Relaxed structures: Zn

The outermost plane of Zn on both faces of a (10-10) film of Zn was replaced by Mg, In or Pb. The film has 5 atoms in its cell. They relaxed, at the in-plane lattice that an earlier step gave it.

A (10-10) film of Zn, about 11 Å thick, relaxed in PBEsol (GPAW):
5
Lattice="1.293 2.4547 0 -2.586 0 0 0 0 22.7995" pbc="T T F"
Zn 0 1.227 6.734
Zn -1.293 1.227 9.096
Zn 0 1.227 11.4
Zn -1.293 1.227 13.703
Zn 0 1.227 16.065

A (10-10) film of Zn, about 11 Å thick, with Mg for the outermost Zn, relaxed in PBEsol (GPAW):
5
Lattice="1.293 2.4547 0 -2.586 0 0 0 0 22.2742" pbc="T T F"
Mg 0 1.227 6.337
Zn -1.293 1.227 8.853
Zn 0 1.227 11.137
Zn -1.293 1.227 13.421
Mg 0 1.227 15.937

A (10-10) film of Zn, about 11 Å thick, with In for the outermost Zn, relaxed in PBEsol (GPAW):
5
Lattice="1.293 2.4547 0 -2.586 0 0 0 0 22.2742" pbc="T T F"
In 0 1.227 6.028
Zn -1.293 1.227 8.794
Zn 0 1.227 11.137
Zn -1.293 1.227 13.48
In 0 1.227 16.246

A (10-10) film of Zn, about 11 Å thick, with Pb for the outermost Zn, relaxed in PBEsol (GPAW):
5
Lattice="1.293 2.4547 0 -2.586 0 0 0 0 22.2742" pbc="T T F"
Pb 0 1.227 5.727
Zn -1.293 1.227 8.764
Zn 0 1.227 11.137
Zn -1.293 1.227 13.51
Pb 0 1.227 16.547
